Relaxed structures: Cd5S4Se

Hydrostatic pressure was applied to Cd5S4Se. The atoms and the lattice relaxed at each pressure.

Cd5S4Se (R3m), relaxed in B3LYP (our DFT code):
{"group": "R3m", "cell": {"a": 4.257, "c": 52.207}, "sites": [["Cd", "3a", 0, 0, 0], ["Cd", "3a", 0, 0, 0.2022], ["Cd", "3a", 0, 0, 0.399], ["Cd", "3a", 0, 0, 0.6011], ["Cd", "3a", 0, 0, 0.7979], ["S", "3a", 0, 0, 0.0496], ["S", "3a", 0, 0, 0.2516], ["S", "3a", 0, 0, 0.4485], ["S", "3a", 0, 0, 0.6506], ["Se", "3a", 0, 0, 0.8496]]}

Cd5S4Se (R3m), relaxed in LDA (CP2K):
{"group": "R3m", "cell": {"a": 4.135, "c": 50.668}, "sites": [["Cd", "3a", 0, 0, 0], ["Cd", "3a", 0, 0, 0.202], ["Cd", "3a", 0, 0, 0.399], ["Cd", "3a", 0, 0, 0.6011], ["Cd", "3a", 0, 0, 0.7978], ["S", "3a", 0, 0, 0.3494], ["S", "3a", 0, 0, 0.5514], ["S", "3a", 0, 0, 0.7483], ["S", "3a", 0, 0, 0.9504], ["Se", "3a", 0, 0, 0.1505]]}

Cd5S4Se (R3m), at 2 GPa, relaxed in HSE06 (our DFT code):
{"group": "R3m", "cell": {"a": 4.151, "c": 50.908}, "sites": [["Cd", "3a", 0, 0, 0.2023], ["Cd", "3a", 0, 0, 0.3989], ["Cd", "3a", 0, 0, 0.6011], ["Cd", "3a", 0, 0, 0.7978], ["Cd", "3a", 0, 0, 0], ["S", "3a", 0, 0, 0.0496], ["S", "3a", 0, 0, 0.2518], ["S", "3a", 0, 0, 0.4485], ["S", "3a", 0, 0, 0.6507], ["Se", "3a", 0, 0, 0.8494]]}

Cd5S4Se (R3m), at 2 GPa, relaxed in PBEsol (our DFT code):
{"group": "R3m", "cell": {"a": 4.11, "c": 50.394}, "sites": [["Cd", "3a", 0, 0, 0.2025], ["Cd", "3a", 0, 0, 0.3988], ["Cd", "3a", 0, 0, 0.6011], ["Cd", "3a", 0, 0, 0.7977], ["Cd", "3a", 0, 0, 0], ["S", "3a", 0, 0, 0.0496], ["S", "3a", 0, 0, 0.2518], ["S", "3a", 0, 0, 0.4484], ["S", "3a", 0, 0, 0.6507], ["Se", "3a", 0, 0, 0.8493]]}

Cd5S4Se (R3m), at 2 GPa, relaxed in r2SCAN (our DFT code):
{"group": "R3m", "cell": {"a": 4.146, "c": 50.838}, "sites": [["Cd", "3a", 0, 0, 0], ["Cd", "3a", 0, 0, 0.2022], ["Cd", "3a", 0, 0, 0.3989], ["Cd", "3a", 0, 0, 0.6011], ["Cd", "3a", 0, 0, 0.7976], ["S", "3a", 0, 0, 0.3493], ["S", "3a", 0, 0, 0.5515], ["S", "3a", 0, 0, 0.7482], ["S", "3a", 0, 0, 0.9504], ["Se", "3a", 0, 0, 0.1506]]}

Cd5S4Se (R3m), at 2 GPa, relaxed in LDA (CP2K):
{"group": "R3m", "cell": {"a": 4.094, "c": 50.166}, "sites": [["Cd", "3a", 0, 0, 0.2023], ["Cd", "3a", 0, 0, 0.3989], ["Cd", "3a", 0, 0, 0.601], ["Cd", "3a", 0, 0, 0.7979], ["Cd", "3a", 0, 0, 0], ["S", "3a", 0, 0, 0.0496], ["S", "3a", 0, 0, 0.2517], ["S", "3a", 0, 0, 0.4486], ["S", "3a", 0, 0, 0.6507], ["Se", "3a", 0, 0, 0.8494]]}

Cd5S4Se (R3m), at 4 GPa, relaxed in HSE06 (our DFT code):
{"group": "R3m", "cell": {"a": 4.112, "c": 50.431}, "sites": [["Cd", "3a", 0, 0, 0.2024], ["Cd", "3a", 0, 0, 0.3989], ["Cd", "3a", 0, 0, 0.6011], ["Cd", "3a", 0, 0, 0.7978], ["Cd", "3a", 0, 0, 0], ["S", "3a", 0, 0, 0.0496], ["S", "3a", 0, 0, 0.2518], ["S", "3a", 0, 0, 0.4485], ["S", "3a", 0, 0, 0.6507], ["Se", "3a", 0, 0, 0.8493]]}

Cd5S4Se (R3m), at 4 GPa, relaxed in PBEsol (our DFT code):
{"group": "R3m", "cell": {"a": 4.072, "c": 49.939}, "sites": [["Cd", "3a", 0, 0, 0.2025], ["Cd", "3a", 0, 0, 0.3988], ["Cd", "3a", 0, 0, 0.6011], ["Cd", "3a", 0, 0, 0.7977], ["Cd", "3a", 0, 0, 0], ["S", "3a", 0, 0, 0.0496], ["S", "3a", 0, 0, 0.2519], ["S", "3a", 0, 0, 0.4484], ["S", "3a", 0, 0, 0.6507], ["Se", "3a", 0, 0, 0.8492]]}

Cd5S4Se (R3m), at 4 GPa, relaxed in r2SCAN (our DFT code):
{"group": "R3m", "cell": {"a": 4.108, "c": 50.368}, "sites": [["Cd", "3a", 0, 0, 0], ["Cd", "3a", 0, 0, 0.2023], ["Cd", "3a", 0, 0, 0.3989], ["Cd", "3a", 0, 0, 0.6012], ["Cd", "3a", 0, 0, 0.7976], ["S", "3a", 0, 0, 0.3493], ["S", "3a", 0, 0, 0.5515], ["S", "3a", 0, 0, 0.7481], ["S", "3a", 0, 0, 0.9504], ["Se", "3a", 0, 0, 0.1507]]}

Cd5S4Se (R3m), at 4 GPa, relaxed in LDA (CP2K):
{"group": "R3m", "cell": {"a": 4.058, "c": 49.723}, "sites": [["Cd", "3a", 0, 0, 0], ["Cd", "3a", 0, 0, 0.2021], ["Cd", "3a", 0, 0, 0.399], ["Cd", "3a", 0, 0, 0.6011], ["Cd", "3a", 0, 0, 0.7977], ["S", "3a", 0, 0, 0.3493], ["S", "3a", 0, 0, 0.5515], ["S", "3a", 0, 0, 0.7482], ["S", "3a", 0, 0, 0.9504], ["Se", "3a", 0, 0, 0.1507]]}

Cd5S4Se (R3m), at 6 GPa, relaxed in HSE06 (our DFT code):
{"group": "R3m", "cell": {"a": 4.077, "c": 50.009}, "sites": [["Cd", "3a", 0, 0, 0], ["Cd", "3a", 0, 0, 0.2023], ["Cd", "3a", 0, 0, 0.3989], ["Cd", "3a", 0, 0, 0.6012], ["Cd", "3a", 0, 0, 0.7975], ["S", "3a", 0, 0, 0.3493], ["S", "3a", 0, 0, 0.5515], ["S", "3a", 0, 0, 0.7481], ["S", "3a", 0, 0, 0.9504], ["Se", "3a", 0, 0, 0.1507]]}

Cd5S4Se (R3m), at 6 GPa, relaxed in PBEsol (our DFT code):
{"group": "R3m", "cell": {"a": 4.038, "c": 49.531}, "sites": [["Cd", "3a", 0, 0, 0.2026], ["Cd", "3a", 0, 0, 0.3988], ["Cd", "3a", 0, 0, 0.6011], ["Cd", "3a", 0, 0, 0.7976], ["Cd", "3a", 0, 0, 0], ["S", "3a", 0, 0, 0.0496], ["S", "3a", 0, 0, 0.252], ["S", "3a", 0, 0, 0.4484], ["S", "3a", 0, 0, 0.6508], ["Se", "3a", 0, 0, 0.8492]]}

Cd5S4Se (R3m), at 6 GPa, relaxed in r2SCAN (our DFT code):
{"group": "R3m", "cell": {"a": 4.074, "c": 49.951}, "sites": [["Cd", "3a", 0, 0, 0.2025], ["Cd", "3a", 0, 0, 0.3988], ["Cd", "3a", 0, 0, 0.6011], ["Cd", "3a", 0, 0, 0.7977], ["Cd", "3a", 0, 0, 0], ["S", "3a", 0, 0, 0.0496], ["S", "3a", 0, 0, 0.2519], ["S", "3a", 0, 0, 0.4484], ["S", "3a", 0, 0, 0.6507], ["Se", "3a", 0, 0, 0.8492]]}

Cd5S4Se (R3m), at 6 GPa, relaxed in LDA (CP2K):
{"group": "R3m", "cell": {"a": 4.026, "c": 49.325}, "sites": [["Cd", "3a", 0, 0, 0.0001], ["Cd", "3a", 0, 0, 0.2022], ["Cd", "3a", 0, 0, 0.3989], ["Cd", "3a", 0, 0, 0.6012], ["Cd", "3a", 0, 0, 0.7976], ["S", "3a", 0, 0, 0.3493], ["S", "3a", 0, 0, 0.5515], ["S", "3a", 0, 0, 0.7481], ["S", "3a", 0, 0, 0.9504], ["Se", "3a", 0, 0, 0.1508]]}

Cd5S4Se (R3m), at 8 GPa, relaxed in HSE06 (our DFT code):
{"group": "R3m", "cell": {"a": 4.046, "c": 49.629}, "sites": [["Cd", "3a", 0, 0, 0.2025], ["Cd", "3a", 0, 0, 0.3988], ["Cd", "3a", 0, 0, 0.6011], ["Cd", "3a", 0, 0, 0.7977], ["Cd", "3a", 0, 0, 0], ["S", "3a", 0, 0, 0.0496], ["S", "3a", 0, 0, 0.2519], ["S", "3a", 0, 0, 0.4484], ["S", "3a", 0, 0, 0.6507], ["Se", "3a", 0, 0, 0.8492]]}

Cd5S4Se (R3m), at 8 GPa, relaxed in PBEsol (our DFT code):
{"group": "R3m", "cell": {"a": 4.008, "c": 49.167}, "sites": [["Cd", "3a", 0, 0, 0], ["Cd", "3a", 0, 0, 0.2024], ["Cd", "3a", 0, 0, 0.3988], ["Cd", "3a", 0, 0, 0.6012], ["Cd", "3a", 0, 0, 0.7973], ["S", "3a", 0, 0, 0.3492], ["S", "3a", 0, 0, 0.5516], ["S", "3a", 0, 0, 0.748], ["S", "3a", 0, 0, 0.9504], ["Se", "3a", 0, 0, 0.1509]]}

Cd5S4Se (R3m), at 8 GPa, relaxed in r2SCAN (our DFT code):
{"group": "R3m", "cell": {"a": 4.043, "c": 49.574}, "sites": [["Cd", "3a", 0, 0, 0], ["Cd", "3a", 0, 0, 0.2024], ["Cd", "3a", 0, 0, 0.3989], ["Cd", "3a", 0, 0, 0.6012], ["Cd", "3a", 0, 0, 0.7974], ["S", "3a", 0, 0, 0.3492], ["S", "3a", 0, 0, 0.5516], ["S", "3a", 0, 0, 0.748], ["S", "3a", 0, 0, 0.9504], ["Se", "3a", 0, 0, 0.1508]]}

Cd5S4Se (R3m), at 8 GPa, relaxed in B3LYP (our DFT code):
{"group": "R3m", "cell": {"a": 4.092, "c": 50.2}, "sites": [["Cd", "3a", 0, 0, 0], ["Cd", "3a", 0, 0, 0.2022], ["Cd", "3a", 0, 0, 0.3989], ["Cd", "3a", 0, 0, 0.6011], ["Cd", "3a", 0, 0, 0.7976], ["S", "3a", 0, 0, 0.3493], ["S", "3a", 0, 0, 0.5515], ["S", "3a", 0, 0, 0.7482], ["S", "3a", 0, 0, 0.9504], ["Se", "3a", 0, 0, 0.1507]]}

Cd5S4Se (R3m), at 8 GPa, relaxed in LDA (CP2K):
{"group": "R3m", "cell": {"a": 3.997, "c": 48.963}, "sites": [["Cd", "3a", 0, 0, 0.0001], ["Cd", "3a", 0, 0, 0.2023], ["Cd", "3a", 0, 0, 0.3989], ["Cd", "3a", 0, 0, 0.6012], ["Cd", "3a", 0, 0, 0.7975], ["S", "3a", 0, 0, 0.3492], ["S", "3a", 0, 0, 0.5515], ["S", "3a", 0, 0, 0.7481], ["S", "3a", 0, 0, 0.9504], ["Se", "3a", 0, 0, 0.1508]]}
